Computed properties of MgZn5Sb4 (P-42m)

This crystal was built from MgCd5As4 (P-42m; itself made from Cd3As2 by substitution) by replacing Cd by Zn, then replacing As by Sb.

Structure relaxed by PBE in the program VASP. Relaxed separately: the machine-learned potential PET-OMat-S.

Computing times, on virtual CPUs of a shared server
Method | k-points | One run
PBE (VASP) | 5×5×5 | 2.3 min on 1 CPU
PET-OMat-S | n/a | under 1 s on 1 CPU
One run is the wall time to compute the 10-atom cell from scratch, at fixed geometry with those k-points, plus any analysis of its bands, orbitals and charges, which differs between methods.

A machine-learned potential finds that this structure, once disturbed, distorts and gains at least 103 meV per atom. The density of states is a broadened average over interpolated bands, and can be 20% or more from the value at the Fermi level itself. The orbitals' densities at the program's own Fermi level add up to more than the PBE density of states. Two such values in three are over 10% too low, and some by half. In a related crystal, the density of states at E_F still moved on a denser k-mesh.

Method | Formation energy (eV/atom) | Volume per atom (Å³) | Density of states at E_F (states/eV per atom)
PBE | 0.066 | 26.46 | 0.22
PET-OMat-S | 0.058 | 26.74 | n/a

It has no band gap in PBE.

At 0 K, PET-OMat-S finds it unstable, with imaginary vibration at the zone centre (down to 40i cm⁻¹). In PBE it is unstable against its elements.

The crystal is tetragonal (P-42m). Its primitive cell in extended XYZ format, in Å:
10
Lattice="6.3668 0 0 0 6.3668 0 0 0 6.5274" pbc="T T T"
Mg 0 0 3.264
Sb 1.63 1.63 4.922
Sb 4.737 4.737 4.922
Sb 4.737 1.63 1.606
Sb 1.63 4.737 1.606
Zn 3.183 3.183 0
Zn 3.183 0 3.264
Zn 0 3.183 0
Zn 3.183 0 0
Zn 0 3.183 3.264